Relaxed structures: Al5B2N7

In Al5B2N7, every N atom was replaced by P or As. Each began in the structure of Al5B2N7, and the atoms and the lattice relaxed within its symmetry.

Al5B2P7 (R3m), relaxed in PBEsol (VASP):
{"group": "R3m", "cell": {"a": 3.674, "c": 64.357}, "sites": [["Al", "3a", 0, 0, 0.0017], ["Al", "3a", 0, 0, 0.1431], ["Al", "3a", 0, 0, 0.2845], ["Al", "3a", 0, 0, 0.4258], ["Al", "3a", 0, 0, 0.8603], ["B", "3a", 0, 0, 0.5731], ["B", "3a", 0, 0, 0.7145], ["P", "3a", 0, 0, 0.0385], ["P", "3a", 0, 0, 0.1796], ["P", "3a", 0, 0, 0.321], ["P", "3a", 0, 0, 0.4623], ["P", "3a", 0, 0, 0.6036], ["P", "3a", 0, 0, 0.745], ["P", "3a", 0, 0, 0.8971]]}

Al5B2As7 (R3m), relaxed in PBEsol (VASP):
{"group": "R3m", "cell": {"a": 3.835, "c": 66.903}, "sites": [["Al", "3a", 0, 0, 0.1401], ["Al", "3a", 0, 0, 0.574], ["Al", "3a", 0, 0, 0.7155], ["Al", "3a", 0, 0, 0.857], ["Al", "3a", 0, 0, 0.9985], ["As", "3a", 0, 0, 0.1032], ["As", "3a", 0, 0, 0.2545], ["As", "3a", 0, 0, 0.396], ["As", "3a", 0, 0, 0.5375], ["As", "3a", 0, 0, 0.679], ["As", "3a", 0, 0, 0.8205], ["As", "3a", 0, 0, 0.9617], ["B", "3a", 0, 0, 0.2855], ["B", "3a", 0, 0, 0.427]]}
